Relaxed structures: Sn3Ge7Si2

One point defect at a time was put into Sn3Ge7Si2: Ge vacancy (site 2 of 7); Ge vacancy (site 5 of 7); Sn vacancy (site 2 of 3). The perfect cell has 36 atoms. Its lattice was held, and the atoms relaxed.

Sn3Ge7Si2 (Cm), relaxed in r2SCAN:
{"group": "Cm", "cell": {"a": 13.762, "b": 4.138, "c": 11.726, "beta": 115.4}, "sites": [["Ge", "2a", 0.0075, 0.5, 0.3878], ["Ge", "2a", 0.1557, 0, 0.2113], ["Ge", "2a", 0.1593, 0.5, 0.3292], ["Ge", "2a", 0.1713, 0.5, 0.8212], ["Ge", "2a", 0.3263, 0, 0.6679], ["Ge", "2a", 0.3301, 0.5, 0.0303], ["Ge", "2a", 0.4993, 0.5, 0.0084], ["Si", "2a", 0.0129, 0, 0.5059], ["Si", "2a", 0.1673, 0, 0.7039], ["Sn", "2a", 0.0038, 0.5, 0.8768], ["Sn", "2a", 0.3296, 0, 0.1681], ["Sn", "2a", 0.337, 0.5, 0.5392]]}

Sn3Ge7Si2 (Cm), relaxed in PBEsol:
{"group": "Cm", "cell": {"a": 13.739, "b": 4.132, "c": 11.709, "beta": 115.38}, "sites": [["Ge", "2a", 0.0074, 0.5, 0.3881], ["Ge", "2a", 0.1559, 0, 0.2116], ["Ge", "2a", 0.1595, 0.5, 0.3295], ["Ge", "2a", 0.1711, 0.5, 0.8208], ["Ge", "2a", 0.3262, 0, 0.6679], ["Ge", "2a", 0.3298, 0.5, 0.0301], ["Ge", "2a", 0.4993, 0.5, 0.0084], ["Si", "2a", 0.0128, 0, 0.5058], ["Si", "2a", 0.1669, 0, 0.7037], ["Sn", "2a", 0.0039, 0.5, 0.8765], ["Sn", "2a", 0.3297, 0, 0.1685], ["Sn", "2a", 0.3373, 0.5, 0.5392]]}

A neutral Ge vacancy (site 2 of 7) in Sn3Ge7Si2 (Cm), 36-atom cell, relaxed in r2SCAN:
35
Lattice="-6.8808 -6.207 0.0083 -6.8808 6.207 0.0083 5.017 0 -10.5982" pbc="T T T"
Ge -1.941 -2.194 -10.584
Ge -1.941 2.194 -10.584
Ge 2.87 0 -10.45
Ge -4.385 -2.076 -10.327
Ge -4.385 2.076 -10.327
Sn 1.847 -1.984 -8.939
Sn -5.109 0 -8.865
Sn 1.847 1.984 -8.939
Ge -7.782 0 -8.625
Ge -0.799 -2.072 -8.428
Ge -0.799 2.072 -8.428
Ge -1.327 -4.174 -7.203
Ge -1.375 0 -7.201
Ge -1.327 4.174 -7.203
Ge -3.729 -4.144 -6.571
Ge -3.729 4.144 -6.571
Ge -3.757 0 -6.536
Si -4.253 -2.083 -5.301
Si -11.139 0 -5.287
Si -4.253 2.083 -5.301
Sn -0.001 0 -4.951
Sn -6.839 -2.083 -4.9
Sn -6.839 2.083 -4.9
Ge -7.637 0 -3.557
Ge -0.776 -2.047 -3.503
Ge -0.776 2.047 -3.503
Si -3.171 -2.07 -3.179
Si -10.02 0 -3.174
Si -3.171 2.07 -3.179
Ge -3.721 -4.169 -1.923
Ge -3.626 0 -1.908
Ge -3.721 4.169 -1.923
Sn -6.233 0 -1.337
Sn -6.348 -4.552 -1.189
Sn -6.348 4.552 -1.189

A neutral Ge vacancy (site 2 of 7) in Sn3Ge7Si2 (Cm), 36-atom cell, relaxed in PBEsol:
35
Lattice="-6.8696 -6.1973 0.0076 -6.8696 6.1973 0.0076 5.0077 0 -10.5836" pbc="T T T"
Ge 2.996 0 -10.436
Ge -4.385 -2.071 -10.315
Ge -4.385 2.071 -10.315
Sn 1.855 -1.96 -8.932
Sn -5.144 0 -8.851
Sn 1.855 1.96 -8.932
Ge -7.846 0 -8.728
Ge -0.794 -2.066 -8.417
Ge -0.794 2.066 -8.417
Ge -1.318 -4.185 -7.217
Ge -1.379 0 -7.183
Ge -1.318 4.185 -7.217
Ge -3.721 -4.136 -6.563
Ge -3.721 4.136 -6.563
Ge -3.768 0 -6.532
Si -4.246 -2.079 -5.292
Si -11.122 0 -5.282
Si -4.246 2.079 -5.292
Sn -6.831 -2.078 -4.906
Sn -0.005 0 -4.927
Sn -6.831 2.078 -4.906
Ge -0.771 -2.055 -3.479
Ge -7.629 0 -3.55
Ge -0.771 2.055 -3.479
Si -3.17 -2.065 -3.168
Si -10.018 0 -3.164
Si -3.17 2.065 -3.168
Ge -3.734 -4.158 -1.917
Ge -3.582 0 -1.878
Ge -3.734 4.158 -1.917
Sn -6.2 0 -1.341
Sn -6.354 -4.567 -1.145
Sn -6.354 4.567 -1.145
Ge -6.946 -2.182 0.007
Ge -6.946 2.182 0.007

A neutral Ge vacancy (site 5 of 7) in Sn3Ge7Si2 (Cm), 36-atom cell, relaxed in r2SCAN:
35
Lattice="-6.8808 -6.207 0.0083 -6.8808 6.207 0.0083 5.017 0 -10.5982" pbc="T T T"
Ge 4.849 0 -10.52
Ge -4.335 -2.042 -10.294
Ge -4.335 2.042 -10.294
Ge 2.4 0 -10.235
Sn 1.782 -2.089 -8.789
Sn -5.135 0 -8.816
Sn 1.782 2.089 -8.789
Ge -0.855 -2.04 -8.391
Ge -0.855 2.04 -8.391
Ge -7.758 0 -8.342
Ge -1.404 -4.133 -7.106
Ge -1.35 0 -7.059
Ge -1.404 4.133 -7.106
Ge -3.776 -4.143 -6.468
Ge -3.772 0 -6.473
Ge -3.776 4.143 -6.468
Si -4.318 -2.094 -5.239
Si -11.126 0 -5.182
Si -4.318 2.094 -5.239
Sn -6.909 -2.012 -4.811
Sn 0.025 0 -4.805
Sn -6.909 2.012 -4.811
Ge -0.827 -2.079 -3.471
Ge -0.827 2.079 -3.471
Ge -7.461 0 -3.179
Si -3.226 -2.157 -3.144
Si -9.942 0 -3.081
Si -3.226 2.157 -3.144
Ge -10.594 -2.022 -1.862
Sn -4.127 0 -1.852
Ge -10.594 2.022 -1.862
Sn -6.313 -3.998 -1.243
Sn -6.313 3.998 -1.243
Ge -6.905 -1.64 -0.032
Ge -6.905 1.64 -0.032

A neutral Ge vacancy (site 5 of 7) in Sn3Ge7Si2 (Cm), 36-atom cell, relaxed in PBEsol:
35
Lattice="-6.8696 -6.1973 0.0076 -6.8696 6.1973 0.0076 5.0077 0 -10.5836" pbc="T T T"
Ge 4.842 0 -10.516
Ge -4.29 -2.039 -10.295
Ge -4.29 2.039 -10.295
Ge 2.392 0 -10.235
Sn 1.786 -2.092 -8.782
Sn -5.121 0 -8.814
Sn 1.786 2.092 -8.782
Ge -0.865 -2.038 -8.428
Ge -0.865 2.038 -8.428
Ge -7.749 0 -8.33
Ge -1.397 -4.116 -7.095
Ge -1.334 0 -7.072
Ge -1.397 4.116 -7.095
Ge -3.777 -4.129 -6.451
Ge -3.763 0 -6.468
Ge -3.777 4.129 -6.451
Si -4.323 -2.079 -5.224
Si -11.098 0 -5.169
Si -4.323 2.079 -5.224
Sn -6.914 -1.958 -4.774
Sn 0.034 0 -4.796
Sn -6.914 1.958 -4.774
Ge -0.84 -2.086 -3.466
Ge -0.84 2.086 -3.466
Si -3.237 -2.136 -3.125
Si -9.923 0 -3.07
Si -3.237 2.136 -3.125
Ge -7.418 0 -2.991
Ge -10.582 -2.022 -1.856
Ge -10.582 2.022 -1.856
Sn -4.196 0 -1.822
Sn -6.311 -3.968 -1.232
Sn -6.311 3.968 -1.232
Ge -6.858 -1.504 -0.134
Ge -6.858 1.504 -0.134

A neutral Sn vacancy (site 2 of 3) in Sn3Ge7Si2 (Cm), 36-atom cell, relaxed in r2SCAN:
35
Lattice="-6.8808 -6.207 0.0083 -6.8808 6.207 0.0083 5.017 0 -10.5982" pbc="T T T"
Ge 4.959 0 -10.549
Ge -4.283 -2.035 -10.303
Ge 2.495 0 -10.318
Ge -4.283 2.035 -10.303
Sn 1.848 -2.082 -8.83
Sn -5.095 0 -8.826
Sn 1.848 2.082 -8.83
Ge -0.796 -2.028 -8.425
Ge -0.796 2.028 -8.425
Ge -7.711 0 -8.344
Ge -1.337 -4.121 -7.118
Ge -1.288 0 -7.079
Ge -1.337 4.121 -7.118
Ge -3.716 -4.129 -6.479
Ge -3.711 0 -6.498
Ge -3.716 4.129 -6.479
Si -4.257 -2.064 -5.233
Si -11.064 0 -5.209
Si -4.257 2.064 -5.233
Sn -6.852 -1.978 -4.806
Sn 0.098 0 -4.831
Sn -6.852 1.978 -4.806
Ge -0.733 -2.083 -3.496
Ge -0.733 2.083 -3.496
Si -3.129 -2.081 -3.136
Si -9.919 0 -3.099
Ge -7.458 0 -3.136
Si -3.129 2.081 -3.136
Ge -10.534 -2.061 -1.871
Ge -3.664 0 -1.918
Ge -10.534 2.061 -1.871
Sn -6.247 -3.96 -1.255
Sn -6.247 3.96 -1.255
Ge -6.874 -1.584 -0.063
Ge -6.874 1.584 -0.063

A neutral Sn vacancy (site 2 of 3) in Sn3Ge7Si2 (Cm), 36-atom cell, relaxed in PBEsol:
35
Lattice="-6.8696 -6.1973 0.0076 -6.8696 6.1973 0.0076 5.0077 0 -10.5836" pbc="T T T"
Ge 4.927 0 -10.545
Ge -4.232 -2.037 -10.302
Ge 2.457 0 -10.349
Ge -4.232 2.037 -10.302
Sn 1.862 -2.073 -8.823
Sn -5.075 0 -8.829
Sn 1.862 2.073 -8.823
Ge -0.794 -2.031 -8.453
Ge -0.794 2.031 -8.453
Ge -7.701 0 -8.342
Ge -1.325 -4.11 -7.107
Ge -1.273 0 -7.09
Ge -1.325 4.11 -7.107
Ge -3.711 -4.119 -6.461
Ge -3.705 0 -6.49
Ge -3.711 4.119 -6.461
Si -4.252 -2.057 -5.216
Si -11.02 0 -5.187
Si -4.252 2.057 -5.216
Sn -6.847 -1.942 -4.773
Sn 0.115 0 -4.817
Sn -6.847 1.942 -4.773
Ge -0.759 -2.087 -3.489
Ge -0.759 2.087 -3.489
Si -3.152 -2.045 -3.106
Si -9.874 0 -3.076
Si -3.152 2.045 -3.106
Ge -7.38 0 -2.97
Ge -10.509 -2.063 -1.871
Ge -3.894 0 -1.879
Ge -10.509 2.063 -1.871
Sn -6.238 -3.948 -1.253
Sn -6.238 3.948 -1.253
Ge -6.819 -1.483 -0.157
Ge -6.819 1.483 -0.157
